Relaxed structures: HfSn3O8

One point defect at a time was put into HfSn3O8: O vacancy (site 4 of 4); Hf-on-Sn antisite (site 2 of 2); Li interstitial. The perfect cell has 24 atoms. Its lattice was held, and the atoms relaxed.

HfSn3O8 (P2/m), relaxed in PBE (VASP):
{"group": "P2/m", "cell": {"a": 4.846, "b": 3.233, "c": 9.689, "beta": 90.21}, "sites": [["Hf", "1c", 0, 0, 0.5], ["O", "2m", 0.3056, 0, 0.3466], ["O", "2m", 0.3056, 0, 0.8478], ["O", "2n", 0.1927, 0.5, 0.0974], ["O", "2n", 0.1939, 0.5, 0.5962], ["Sn", "1a", 0, 0, 0], ["Sn", "2n", 0.4984, 0.5, 0.7507]]}

A neutral O vacancy (site 4 of 4) in HfSn3O8 (P2/m), 24-atom cell, relaxed in PBE (VASP):
23
Lattice="-4.8458 -3.2326 -0.0089 4.8458 -3.2326 0.0089 0.0178 3.2326 9.6888" pbc="T T T"
Sn 0.053 -3.233 0.002
O -0.928 -4.826 0.901
O -0.928 -1.64 0.901
O -3.421 -3.233 1.439
O 1.527 -3.233 1.505
Sn -2.392 -1.669 2.429
Sn 2.454 -1.563 2.438
O -1.5 0 3.394
O -3.977 -1.606 3.914
O 0.868 -1.627 3.923
Hf -0.037 0 4.844
Hf 0.12 -3.233 4.95
O -0.987 -1.66 5.747
O 3.858 -1.572 5.756
O 1.506 -3.233 6.346
O 1.469 0 6.333
Sn -2.383 -1.634 7.291
Sn 2.463 -1.598 7.3
O -1.426 0 8.164
O 3.409 0 8.208
O 0.964 -1.616 8.719
O 0.964 1.616 8.719
Sn 4.86 0 9.693

A neutral Hf-on-Sn antisite (site 2 of 2) in HfSn3O8 (P2/m), 24-atom cell, relaxed in PBE (VASP):
{"group": "C2/m", "cell": {"a": 9.692, "b": 6.465, "c": 10.817, "beta": 116.4}, "sites": [["Hf", "2a", 0, 0, 0], ["Hf", "4i", 0.2497, 0, 0.4999], ["O", "4i", 0.0199, 0, 0.3465], ["O", "4i", 0.0214, 0.5, 0.3483], ["O", "4i", 0.2285, 0, 0.1527], ["O", "4i", 0.2285, 0.5, 0.1517], ["O", "8j", 0.0483, 0.249, 0.9026], ["O", "8j", 0.2019, 0.25, 0.5967], ["Sn", "2b", 0, 0.5, 0], ["Sn", "8j", 0.1256, 0.2511, 0.7503]]}

A neutral Li interstitial in HfSn3O8 (P2/m), 24-atom cell, relaxed in PBE (VASP):
25
Lattice="-4.8458 -3.2326 -0.0089 4.8458 -3.2326 0.0089 0.0178 3.2326 9.6888" pbc="T T T"
Li -2.423 -3.478 -0.004
Sn 4.624 -3.237 0.078
O -1.07 -4.735 0.865
O -1.036 -1.751 0.866
O -3.471 -3.263 1.538
O 1.528 -3.256 1.516
Sn -2.424 -1.656 2.457
Sn 2.419 -1.641 2.505
O -1.431 -0.034 3.343
O -1.47 -3.259 3.385
O -3.889 -1.643 3.931
O 0.954 -1.649 3.951
Hf 0.009 -3.267 4.844
Hf 0.009 -0.026 4.844
O -0.936 -1.649 5.738
O 3.907 -1.643 5.758
O 1.488 -3.259 6.304
O 1.449 -0.034 6.346
Sn 2.442 -1.656 7.232
Sn -2.401 -1.641 7.183
O -1.357 -0.03 8.142
O 3.336 -0.023 8.182
O 1.053 -1.751 8.823
O 1.087 1.73 8.824
Sn 0.24 -0.004 9.62
